Relaxed structures: Fe3PO7

In Fe3PO7, one O atom in 21 (1-fold site) was replaced by F or Cl. All runs used one cell of 33 atoms, in which the atoms and the lattice relaxed.

F substituting for O (1-fold site) in Fe3PO7 (R3m), 1 in 21, spin-polarized, not the ground state, relaxed in PBEsol (VASP):
{"group": "P3m1", "cell": {"a": 8.066, "c": 6.974}, "sites": [["F", "1a", 0, 0, 0.7955], ["Fe", "3d", 0.0725, 0.5362, 0.9175], ["Fe", "3d", 0.1368, 0.2736, 0.5743], ["Fe", "3d", 0.4135, 0.2068, 0.2614], ["O", "1b", "1/3", "2/3", 0.0894], ["O", "1c", "2/3", "1/3", 0.4385], ["O", "3d", 0.2048, 0.4096, 0.8107], ["O", "3d", 0.2112, 0.1056, 0.0735], ["O", "3d", 0.2287, 0.4573, 0.3794], ["O", "3d", 0.2512, 0.1256, 0.4901], ["O", "3d", 0.5395, 0.079, 0.1489], ["O", "3d", 0.5617, 0.1233, 0.7284], ["P", "1a", 0, 0, 0.0298], ["P", "1b", "1/3", "2/3", 0.314], ["P", "1c", "2/3", "1/3", 0.6661]]}

Cl substituting for O (1-fold site) in Fe3PO7 (R3m), 1 in 21, spin-polarized, not the ground state, relaxed in PBEsol (VASP):
{"group": "P3m1", "cell": {"a": 8.098, "c": 7.132}, "sites": [["Cl", "1a", 0, 0, 0.2245], ["Fe", "3d", 0.073, 0.5365, 0.0847], ["Fe", "3d", 0.1392, 0.2785, 0.4333], ["Fe", "3d", 0.4222, 0.2111, 0.7348], ["O", "1b", "1/3", "2/3", 0.9127], ["O", "1c", "2/3", "1/3", 0.555], ["O", "3d", 0.2088, 0.4176, 0.1974], ["O", "3d", 0.2109, 0.1054, 0.9038], ["O", "3d", 0.2292, 0.4585, 0.6268], ["O", "3d", 0.2555, 0.1278, 0.5157], ["O", "3d", 0.54, 0.0801, 0.8546], ["O", "3d", 0.5621, 0.1241, 0.2695], ["P", "1a", 0, 0, 0.9366], ["P", "1b", "1/3", "2/3", 0.6925], ["P", "1c", "2/3", "1/3", 0.3308]]}
